Relaxed structures: NbW

A uniaxial stress strained NbW along [010]. Positive strain is tensile. Indices refer to the conventional cell of the ordered crystal (Cmmm). On the cubic axes of the simpler crystal in which Nb and W aren't told apart, [010] is of the type <110>. The atoms and the rest of the lattice relaxed, so that the only stress is the imposed one.

NbW (Cmmm), -1.5% uniaxial strain along [010], relaxed in PBEsol (VASP):
{"group": "Cmmm", "cell": {"a": 3.212, "b": 4.448, "c": 4.582}, "sites": [["Nb", "2a", 0, 0, 0], ["W", "2c", 0, 0.5, 0.5]]}

NbW (Cmmm), -0.75% uniaxial strain along [010], relaxed in PBEsol (VASP):
{"group": "Cmmm", "cell": {"a": 3.209, "b": 4.482, "c": 4.56}, "sites": [["Nb", "2a", 0, 0, 0], ["W", "2c", 0, 0.5, 0.5]]}

NbW (Cmmm), +0.75% uniaxial strain along [010], relaxed in PBEsol (VASP):
{"group": "Cmmm", "cell": {"a": 3.2, "b": 4.549, "c": 4.523}, "sites": [["Nb", "2a", 0, 0, 0], ["W", "2c", 0, 0.5, 0.5]]}

NbW (Cmmm), +1.5% uniaxial strain along [010], relaxed in PBEsol (VASP):
{"group": "Cmmm", "cell": {"a": 3.194, "b": 4.583, "c": 4.507}, "sites": [["Nb", "2a", 0, 0, 0], ["W", "2c", 0, 0.5, 0.5]]}

NbW (Cmmm), +1.5% uniaxial strain along [010], other dimensions held, relaxed in PBEsol (VASP):
{"group": "Cmmm", "cell": {"a": 3.205, "b": 4.583, "c": 4.54}, "sites": [["Nb", "2a", 0, 0, 0], ["W", "2c", 0, 0.5, 0.5]]}
